Relaxed structures: PbSi4C3Ge2

In PbSi4C3Ge2 at 6 GPa, every Si atom was replaced by Ti or Hf. Each began in the structure of PbSi4C3Ge2, and the atoms and the lattice relaxed at 6 GPa within its symmetry.

PbSi4C3Ge2 (R3m), at 6 GPa, relaxed in LDA (SIESTA):
{"group": "R3m", "cell": {"a": 3.074, "c": 51.47}, "sites": [["C", "3a", 0, 0, 0.0048], ["C", "3a", 0, 0, 0.3863], ["C", "3a", 0, 0, 0.624], ["Ge", "3a", 0, 0, 0.1893], ["Ge", "3a", 0, 0, 0.7772], ["Pb", "3a", 0, 0, 0.5784], ["Si", "3a", 0, 0, 0.1426], ["Si", "3a", 0, 0, 0.3492], ["Si", "3a", 0, 0, 0.7305], ["Si", "3a", 0, 0, 0.9677]]}

PbTi4C3Ge2 (R3m), at 6 GPa, relaxed in r2SCAN+rVV10 (VASP):
{"group": "R3m", "cell": {"a": 3.178, "c": 55.575}, "sites": [["C", "3a", 0, 0, 0.0025], ["C", "3a", 0, 0, 0.3862], ["C", "3a", 0, 0, 0.619], ["Ge", "3a", 0, 0, 0.1924], ["Ge", "3a", 0, 0, 0.7784], ["Pb", "3a", 0, 0, 0.5774], ["Ti", "3a", 0, 0, 0.1476], ["Ti", "3a", 0, 0, 0.349], ["Ti", "3a", 0, 0, 0.7319], ["Ti", "3a", 0, 0, 0.9655]]}

PbTi4C3Ge2 (R3m), at 6 GPa, relaxed in rev-vdW-DF2 (VASP):
{"group": "R3m", "cell": {"a": 3.178, "c": 55.571}, "sites": [["C", "3a", 0, 0, 0.3811], ["C", "3a", 0, 0, 0.6138], ["C", "3a", 0, 0, 0.9976], ["Ge", "3a", 0, 0, 0.2215], ["Ge", "3a", 0, 0, 0.8073], ["Pb", "3a", 0, 0, 0.4229], ["Ti", "3a", 0, 0, 0.0344], ["Ti", "3a", 0, 0, 0.2681], ["Ti", "3a", 0, 0, 0.6509], ["Ti", "3a", 0, 0, 0.8523]]}

PbTi4C3Ge2 (R3m), at 6 GPa, relaxed in LDA (SIESTA):
{"group": "R3m", "cell": {"a": 3.14, "c": 54.852}, "sites": [["C", "3a", 0, 0, 0.3815], ["C", "3a", 0, 0, 0.6138], ["C", "3a", 0, 0, 0.9977], ["Ge", "3a", 0, 0, 0.2213], ["Ge", "3a", 0, 0, 0.807], ["Pb", "3a", 0, 0, 0.4234], ["Ti", "3a", 0, 0, 0.0345], ["Ti", "3a", 0, 0, 0.2679], ["Ti", "3a", 0, 0, 0.6508], ["Ti", "3a", 0, 0, 0.8521]]}

PbHf4C3Ge2 (R3m), at 6 GPa, relaxed in r2SCAN+rVV10 (VASP):
{"group": "R3m", "cell": {"a": 3.389, "c": 55.758}, "sites": [["C", "3a", 0, 0, 0.3851], ["C", "3a", 0, 0, 0.6129], ["C", "3a", 0, 0, 0.9994], ["Ge", "3a", 0, 0, 0.2184], ["Ge", "3a", 0, 0, 0.8027], ["Hf", "3a", 0, 0, 0.038], ["Hf", "3a", 0, 0, 0.2664], ["Hf", "3a", 0, 0, 0.6519], ["Hf", "3a", 0, 0, 0.8488], ["Pb", "3a", 0, 0, 0.4264]]}

PbHf4C3Ge2 (R3m), at 6 GPa, relaxed in rev-vdW-DF2 (VASP):
{"group": "R3m", "cell": {"a": 3.364, "c": 57.078}, "sites": [["C", "3a", 0, 0, 0.001], ["C", "3a", 0, 0, 0.3867], ["C", "3a", 0, 0, 0.6156], ["Ge", "3a", 0, 0, 0.1959], ["Ge", "3a", 0, 0, 0.7806], ["Hf", "3a", 0, 0, 0.1501], ["Hf", "3a", 0, 0, 0.3486], ["Hf", "3a", 0, 0, 0.7334], ["Hf", "3a", 0, 0, 0.9631], ["Pb", "3a", 0, 0, 0.5751]]}

PbHf4C3Ge2 (R3m), at 6 GPa, relaxed in LDA (SIESTA):
{"group": "R3m", "cell": {"a": 3.311, "c": 56.423}, "sites": [["C", "3a", 0, 0, 0.0009], ["C", "3a", 0, 0, 0.3868], ["C", "3a", 0, 0, 0.6152], ["Ge", "3a", 0, 0, 0.1959], ["Ge", "3a", 0, 0, 0.7808], ["Hf", "3a", 0, 0, 0.1503], ["Hf", "3a", 0, 0, 0.3487], ["Hf", "3a", 0, 0, 0.7337], ["Hf", "3a", 0, 0, 0.9631], ["Pb", "3a", 0, 0, 0.5745]]}
